Relaxed structures: Ga2AlP3

Hydrostatic pressure was applied to Ga2AlP3. The atoms and the lattice relaxed at each pressure.

Ga2AlP3 (I-4m2), at 2 GPa, relaxed in PBE (VASP):
{"group": "I-4m2", "cell": {"a": 3.864, "c": 16.365}, "sites": [["Al", "2a", 0, 0, 0], ["Ga", "4e", 0, 0, 0.3333], ["P", "2d", 0, 0.5, 0.75], ["P", "4f", 0, 0.5, 0.083]]}

Ga2AlP3 (I-4m2), at 4 GPa, relaxed in PBE (VASP):
{"group": "I-4m2", "cell": {"a": 3.836, "c": 16.245}, "sites": [["Al", "2a", 0, 0, 0], ["Ga", "4e", 0, 0, 0.3333], ["P", "2d", 0, 0.5, 0.75], ["P", "4f", 0, 0.5, 0.083]]}

Ga2AlP3 (I-4m2), at 8 GPa, relaxed in PBE (VASP):
{"group": "I-4m2", "cell": {"a": 3.787, "c": 16.036}, "sites": [["Al", "2a", 0, 0, 0], ["Ga", "4e", 0, 0, 0.3333], ["P", "2d", 0, 0.5, 0.75], ["P", "4f", 0, 0.5, 0.0831]]}
